Computed properties of WTi2SnS8 (C2/m)

The starting structure is that of SnS2 (Fd-3m), with 1/2 of the Sn replaced by Ti and 1/4 of the Sn replaced by W in one ordered arrangement.

Structure relaxed by PBE in the program GPAW. Relaxed separately: the machine-learned potential PET-MAD-S 1.6.

Computing times, on virtual CPUs of a shared server
Method | k-points | One run
PBE (GPAW) | 5×5×5 | 2.9 min on 6 CPUs
MS2 (VASP) | 5×5×5 | not given
PET-MAD-S 1.6 | n/a | under 1 s on 1 CPU
One run is the wall time to compute the 12-atom cell from scratch, at fixed geometry with those k-points, plus any analysis of its bands, orbitals and charges, which differs between methods.

The density of states is a broadened average over interpolated bands, and can be 20% or more from the value at the Fermi level itself. The formation energy's elemental references include the S8 molecule. The k-mesh alone can make changes of about 3% in the density of states, so its trend here is hardly resolved.

{"space_group": "C2/m (No. 12)", "abc_angstrom": [11.746, 6.929, 7.447], "angles": [90, 122.17, 90], "sites": [["S", "4i", 0.2565, 0, 0.2731], ["S", "8j", 0.0033, 0.2548, 0.2732], ["S", "4i", 0.2368, 0, 0.7168], ["Ti", "4f", 0.25, 0.25, 0.5], ["Sn", "2b", 0, 0.5, 0], ["W", "2d", 0, 0.5, 0.5]]}

Property | PBE | PET-MAD-S 1.6
Formation energy (eV/atom) | −0.846 | −1.026
Volume per atom (Å³) | 21.38 | 20.49
Bulk modulus (GPa) | n/a | 40
Density of states within 0.4 eV of E_F (states/eV per atom) | 0.38 | n/a
Shear modulus (GPa) | n/a | 29

It has no band gap in PBE, and the states at the Fermi level are mainly W d, S p and Ti d. The tight-binding model GFN1-xTB disagrees on the density of states within 0.4 eV of E_F, giving 0.59 states/eV per atom.

At 0 K, local-orbital PBE in the program CP2K finds it unstable, with imaginary vibration at the zone centre (down to 61i cm⁻¹).